Relaxed structures: ZrCoH3

Films of ZrCoH3 with (100) faces were cut to different thicknesses. Each has the bulk's composition, and bare surfaces. Indices refer to the conventional cell of the ordered crystal (Cmcm). The in-plane lattice was held at the bulk's, and all atoms relaxed.

ZrCoH3 (Cmcm), spin-polarized, relaxed in PBEsol:
{"group": "Cmcm", "cell": {"a": 3.519, "b": 10.257, "c": 4.231}, "sites": [["Co", "4c", 0, 0.0728, 0.25], ["H", "4c", 0, 0.4253, 0.75], ["H", "8f", 0, 0.1865, 0.5063], ["Zr", "4c", 0, 0.3659, 0.25]]}

The (100) surface of ZrCoH3 (Cmcm), 3.5 Å film, spin-polarized, relaxed in PBEsol:
20
Lattice="10.2568 0 0 0 4.2316 0 0 0 14.7589" pbc="T T F"
H 3.284 0.086 6.274
H 0.707 1.058 6.34
H 3.284 2.03 6.274
H 6.973 2.201 6.274
H 9.55 3.174 6.34
H 6.973 4.146 6.274
Zr 8.781 1.058 6.729
Zr 1.476 3.174 6.729
Co 5.935 1.058 6.762
Co 4.322 3.174 6.762
Co 0.807 1.058 7.996
Zr 3.653 1.058 8.03
Zr 6.604 3.174 8.03
Co 9.45 3.174 7.996
H 5.835 1.058 8.418
H 4.422 3.174 8.418
H 8.412 0.086 8.485
H 8.412 2.03 8.485
H 1.845 2.201 8.485
H 1.845 4.146 8.485

The (100) surface of ZrCoH3 (Cmcm), 5.3 Å film, spin-polarized, relaxed in PBEsol:
30
Lattice="10.2568 0 0 0 4.2316 0 0 0 16.5178" pbc="T T F"
H 3.316 0.066 6.27
H 3.316 2.05 6.27
H 6.94 2.182 6.27
H 6.94 4.166 6.27
H 0.7 1.058 6.544
H 9.557 3.174 6.544
Co 5.89 1.058 6.657
Zr 8.758 1.058 6.665
Zr 1.499 3.174 6.665
Co 4.367 3.174 6.657
H 8.293 0.016 8.259
Co 0.717 1.058 8.259
Zr 3.757 1.058 8.259
H 5.971 1.058 8.259
H 1.964 2.132 8.259
H 8.293 2.099 8.259
H 4.286 3.174 8.259
Zr 6.499 3.174 8.259
Co 9.54 3.174 8.259
H 1.964 4.215 8.259
Co 5.89 1.058 9.861
Zr 8.758 1.058 9.853
Zr 1.499 3.174 9.853
Co 4.367 3.174 9.861
H 0.7 1.058 9.973
H 9.557 3.174 9.973
H 3.316 0.066 10.248
H 3.316 2.05 10.248
H 6.94 2.182 10.248
H 6.94 4.166 10.248
